Ti2VCrN4 (Cmmm)

The starting structure is that of TiN (Fm-3m), with 1/4 of the Ti replaced by V and 1/4 of the Ti replaced by Cr in one ordered arrangement.

How was it computed?
Structure relaxed by PBEsol in the program VASP. Also run on that structure: the hybrid HSE06 (our DFT code). Relaxed separately: the machine-learned potential PET-OMat-S.

Computing times, on virtual CPUs of a shared Intel Xeon server
Method | k-points | One run
PBEsol (VASP) | 7×7×12 | not given
MGGAC (VASP) | 7×7×12 | not given
r2SCAN (our DFT code) | 7×7×12 | 1.9 min on 1 CPU
HSE06 (our DFT code) | 6×6×10 | 2 min on 6 CPUs
PET-OMat-S | n/a | under 1 s on 1 CPU
One run is the wall time to compute the 8-atom cell from scratch, at fixed geometry with those k-points, plus any analysis of its bands, orbitals and charges, which differs between methods.

HSE06 tends to make a metal's bands too wide and its moments too large, so a GGA is often nearer to measurement. The density of states is a broadened average over interpolated bands, and can be 20% or more from the value at the Fermi level itself. Bulk Ti2VCrN4 was computed with parallel spins. At its relaxed geometry under PBEsol, the lower of two antiparallel starts ends about 20 meV per magnetic atom lower, so the moment, gap and stability given are not the ground state's.

Where are the atoms?
The crystal is orthorhombic (Cmmm). Its primitive cell in extended XYZ format, in Å:
8
Lattice="2.9202 -4.1419 0 2.9202 4.1419 0 0 0 2.9412" pbc="T T T"
N 1.473 0 0
N 4.368 0 0
N 2.92 2.062 1.471
N 2.92 -2.062 1.471
Ti 1.46 2.071 0
Ti 1.46 -2.071 0
V 0 0 1.471
Cr 2.92 0 1.471

What does the calculation predict?
Property | Method and value
Formation energy (eV/atom) | PET-OMat-S gives −1.241
Spin moment per atom (μB) | HSE06 gives 0.56
Volume per atom (Å³) | PET-OMat-S gives 9.22
Bulk modulus (GPa) | PET-OMat-S gives 241
Density of states at E_F (states/eV per atom) | HSE06 gives 0.20
Shear modulus (GPa) | PET-OMat-S gives 142

LDA in our DFT code disagrees on the density of states at E_F, giving 0.69 states/eV per atom. PBEsol+DMFT in the program w2dynamics has no result, as it moved more charge than its fixed density allows.

What is known of its stability?
At 0 K, PBEsol in our DFT code finds no imaginary vibration at the zone centre, though PET-OMat-S finds it unstable, with imaginary vibration at the zone centre (down to 57i cm⁻¹).